Relaxed structures: Sr2ZrTiO6

Hydrostatic pressure was applied to Sr2ZrTiO6. The atoms and the lattice relaxed at each pressure.

Sr2ZrTiO6 (Amm2), at 2 GPa, relaxed in PBEsol (VASP):
{"group": "Amm2", "cell": {"a": 7.915, "b": 5.705, "c": 5.757}, "sites": [["O", "4c", 0.2621, 0, 0.5251], ["O", "4d", 0, 0.2392, 0.7735], ["O", "4e", 0.5, 0.2452, 0.2618], ["Sr", "4c", 0.2624, 0, 0.9791], ["Ti", "2b", 0.5, 0, 0.4741], ["Zr", "2a", 0, 0, 0.5049]]}

Sr2ZrTiO6 (Amm2), at 4 GPa, relaxed in PBEsol (VASP):
{"group": "Amm2", "cell": {"a": 7.892, "b": 5.681, "c": 5.724}, "sites": [["O", "4c", 0.262, 0, 0.5241], ["O", "4d", 0, 0.2388, 0.7734], ["O", "4e", 0.5, 0.2456, 0.2602], ["Sr", "4c", 0.2624, 0, 0.9812], ["Ti", "2b", 0.5, 0, 0.4752], ["Zr", "2a", 0, 0, 0.5048]]}

Sr2ZrTiO6 (Amm2), at 6 GPa, relaxed in PBEsol (VASP):
{"group": "Amm2", "cell": {"a": 7.869, "b": 5.659, "c": 5.694}, "sites": [["O", "4c", 0.2619, 0, 0.5232], ["O", "4d", 0, 0.238, 0.7739], ["O", "4e", 0.5, 0.2461, 0.2587], ["Sr", "4c", 0.2624, 0, 0.9828], ["Ti", "2b", 0.5, 0, 0.4762], ["Zr", "2a", 0, 0, 0.5045]]}
